Relaxed structures: Rh3Te8

In Rh3Te8, one Te atom in 24 (4-fold site) was replaced by P or I. All runs used one cell of 33 atoms, in which the atoms and the lattice relaxed.

Rh3Te8 (R-3), relaxed in OFR2 (VASP):
{"group": "R-3", "cell": {"a": 9.167, "c": 10.977}, "sites": [["Rh", "9d", 0, 0.5, 0.5], ["Te", "6c", 0, 0, 0.1314], ["Te", "18f", 0.0013, 0.7496, 0.6219]]}

P substituting for Te (4-fold site) in Rh3Te8 (R-3), 1 in 24, relaxed in r2SCAN (VASP):
{"group": "P3", "cell": {"a": 9.167, "c": 11.106}, "sites": [["P", "1a", 0, 0, 0.874], ["Rh", "3d", 0.1663, 0.3332, 0.1658], ["Rh", "3d", 0.3122, 0.1555, 0.8353], ["Rh", "3d", 0.5001, 0.4988, 0.501], ["Te", "1a", 0, 0, 0.1128], ["Te", "1b", "1/3", "2/3", 0.2052], ["Te", "1b", "1/3", "2/3", 0.4652], ["Te", "1c", "2/3", "1/3", 0.5422], ["Te", "1c", "2/3", "1/3", 0.8023], ["Te", "3d", 0.0001, 0.2516, 0.3752], ["Te", "3d", 0.0012, 0.7532, 0.6248], ["Te", "3d", 0.0815, 0.4138, 0.7104], ["Te", "3d", 0.0835, 0.6724, 0.9559], ["Te", "3d", 0.413, 0.0802, 0.0406], ["Te", "3d", 0.416, 0.3333, 0.2904]]}

P substituting for Te (4-fold site) in Rh3Te8 (R-3), 1 in 24, relaxed in PBEsol (VASP):
{"group": "P3", "cell": {"a": 9.021, "c": 10.92}, "sites": [["P", "1a", 0, 0, 0.8711], ["Rh", "3d", 0.1661, 0.3326, 0.1664], ["Rh", "3d", 0.3126, 0.1556, 0.835], ["Rh", "3d", 0.5, 0.4987, 0.501], ["Te", "1a", 0, 0, 0.1133], ["Te", "1b", "1/3", "2/3", 0.2033], ["Te", "1b", "1/3", "2/3", 0.4669], ["Te", "1c", "2/3", "1/3", 0.5407], ["Te", "1c", "2/3", "1/3", 0.8051], ["Te", "3d", 0.0025, 0.2491, 0.3787], ["Te", "3d", 0.0834, 0.4197, 0.7138], ["Te", "3d", 0.0887, 0.6758, 0.9527], ["Te", "3d", 0.2448, 0.2434, 0.6214], ["Te", "3d", 0.4153, 0.0856, 0.0438], ["Te", "3d", 0.4217, 0.3368, 0.2871]]}

P substituting for Te (4-fold site) in Rh3Te8 (R-3), 1 in 24, relaxed in OFR2 (VASP):
{"group": "P3", "cell": {"a": 9.079, "c": 10.98}, "sites": [["P", "1a", 0, 0, 0.8725], ["Rh", "3d", 0.1662, 0.3328, 0.1661], ["Rh", "3d", 0.314, 0.1564, 0.835], ["Rh", "3d", 0.5, 0.4987, 0.501], ["Te", "1a", 0, 0, 0.1135], ["Te", "1b", "1/3", "2/3", 0.204], ["Te", "1b", "1/3", "2/3", 0.4658], ["Te", "1c", "2/3", "1/3", 0.5413], ["Te", "1c", "2/3", "1/3", 0.8035], ["Te", "3d", 0.0002, 0.7541, 0.6231], ["Te", "3d", 0.001, 0.2502, 0.3771], ["Te", "3d", 0.0826, 0.4166, 0.7122], ["Te", "3d", 0.0858, 0.6735, 0.9542], ["Te", "3d", 0.4144, 0.0828, 0.0424], ["Te", "3d", 0.4185, 0.3346, 0.2887]]}

I substituting for Te (4-fold site) in Rh3Te8 (R-3), 1 in 24, relaxed in r2SCAN (VASP):
{"group": "P3", "cell": {"a": 9.27, "c": 11.179}, "sites": [["I", "1a", 0, 0, 0.8586], ["Rh", "3d", 0.1678, 0.8298, 0.1657], ["Rh", "3d", 0.3423, 0.1703, 0.8324], ["Rh", "3d", 0.5001, 0.4997, 0.4988], ["Te", "1a", 0, 0, 0.1648], ["Te", "1b", "1/3", "2/3", 0.2035], ["Te", "1b", "1/3", "2/3", 0.4615], ["Te", "1c", "2/3", "1/3", 0.5345], ["Te", "1c", "2/3", "1/3", 0.7942], ["Te", "3d", 0.0028, 0.2546, 0.3755], ["Te", "3d", 0.0781, 0.6652, 0.9581], ["Te", "3d", 0.0809, 0.4136, 0.7068], ["Te", "3d", 0.2563, 0.2543, 0.6237], ["Te", "3d", 0.4111, 0.0782, 0.0421], ["Te", "3d", 0.4126, 0.3322, 0.2911]]}

I substituting for Te (4-fold site) in Rh3Te8 (R-3), 1 in 24, relaxed in PBEsol (VASP):
{"group": "P3", "cell": {"a": 9.131, "c": 10.934}, "sites": [["I", "1a", 0, 0, 0.8585], ["Rh", "3d", 0.1675, 0.8309, 0.1656], ["Rh", "3d", 0.3402, 0.1696, 0.8334], ["Rh", "3d", 0.4999, 0.0004, 0.4991], ["Te", "1a", 0, 0, 0.1571], ["Te", "1b", "1/3", "2/3", 0.2016], ["Te", "1b", "1/3", "2/3", 0.4648], ["Te", "1c", "2/3", "1/3", 0.5321], ["Te", "1c", "2/3", "1/3", 0.7961], ["Te", "3d", 0.0059, 0.2512, 0.3799], ["Te", "3d", 0.083, 0.4182, 0.7114], ["Te", "3d", 0.0843, 0.6683, 0.9536], ["Te", "3d", 0.2538, 0.2483, 0.6197], ["Te", "3d", 0.4146, 0.0841, 0.0468], ["Te", "3d", 0.4176, 0.3352, 0.2871]]}

I substituting for Te (4-fold site) in Rh3Te8 (R-3), 1 in 24, relaxed in OFR2 (VASP):
{"group": "P3", "cell": {"a": 9.182, "c": 11.028}, "sites": [["I", "1a", 0, 0, 0.8588], ["Rh", "3d", 0.1677, 0.8301, 0.1656], ["Rh", "3d", 0.3413, 0.17, 0.8328], ["Rh", "3d", 0.5001, 0.4997, 0.499], ["Te", "1a", 0, 0, 0.1624], ["Te", "1b", "1/3", "2/3", 0.2027], ["Te", "1b", "1/3", "2/3", 0.4629], ["Te", "1c", "2/3", "1/3", 0.5333], ["Te", "1c", "2/3", "1/3", 0.7949], ["Te", "3d", 0.0041, 0.2531, 0.3776], ["Te", "3d", 0.0808, 0.6663, 0.9559], ["Te", "3d", 0.0821, 0.4156, 0.709], ["Te", "3d", 0.2548, 0.2515, 0.6218], ["Te", "3d", 0.4127, 0.0807, 0.0443], ["Te", "3d", 0.4148, 0.3332, 0.2891]]}
